Crystal record: Cu2CdPbSTe3 (Cm)

This crystal was modelled from Cu2CdGeSTe3 (Cm) by replacing Ge by Pb.

Method
The geometry is from r2SCAN (our DFT code, 500 eV cutoff) under symmetry constraints. Values from PBEsol (our DFT code), the machine-learned potential SevenNet-0 and BEEF-vdW (VASP) follow a separate relaxation.

Computing times, on virtual CPUs of a shared AMD EPYC server
Method | k-points | One run
r2SCAN (our DFT code) | 7×7×7 | 4.3 min on 1 CPU
PBEsol (our DFT code) | 7×7×7 | 2.6 min on 1 CPU
BEEF-vdW (VASP) | 7×7×7 | not given
r2SCAN+rVV10 (our DFT code) | 7×7×7 | 82 s on 2 CPUs
rSCAN (VASP) | 7×7×7 | not given
HISS (our DFT code) | 7×7×7 | 2.2 min on 12 CPUs
HSE06 (our DFT code) | 7×7×7 | 2.2 min on 12 CPUs
SevenNet-0 | n/a | under 1 s on 1 CPU
One run is the wall time to compute the 8-atom cell from scratch, at fixed geometry with those k-points, plus any analysis of its bands, orbitals and charges, which differs between methods.

The formation energy's elemental references include the S8 molecule. BEEF-vdW is a GGA with nonlocal correlation for dispersion forces, fitted with surface chemistry in mind. The density of states is a broadened average over interpolated bands, and can be 20% or more from the value at the Fermi level itself.

Structure
{"space_group": "Cm (No. 8)", "abc_angstrom": [8.689, 8.656, 7.476], "angles": [90, 125.39, 90], "sites": [["S", "2a", 0.1068, 0, 0.1932], ["Cu", "4b", 0.0006, 0.2246, 0.9984], ["Pb", "2a", 0.0083, 0, 0.471], ["Cd", "2a", 0.4681, 0, 0.4578], ["Te", "2a", 0.5957, 0, 0.1836], ["Te", "4b", 0.1369, 0.2593, 0.7722]]}

Properties
Property | r2SCAN | PBEsol | SevenNet-0 | BEEF-vdW
Formation energy (eV/atom) | −0.275 | −0.158 | −0.247 | −0.209
Volume per atom (Å³) | 28.65 | 27.82 | 30.14 | 30.40
Bulk modulus (GPa) | n/a | 52 | 40 | n/a
Density of states at E_F (states/eV per atom) | 0.23 | 0.28 | n/a | 0.35
Shear modulus (GPa) | n/a | 16 | 8 | n/a
Debye temperature from elasticity (K) | n/a | 174 | 124 | n/a
Highest phonon at Γ (cm⁻¹) | 265 | 287 | 282 | n/a

It has no band gap in r2SCAN, and the states at the Fermi level are mainly Te p and Cu d.

Stability
At 0 K, r2SCAN finds no imaginary vibration at the zone centre.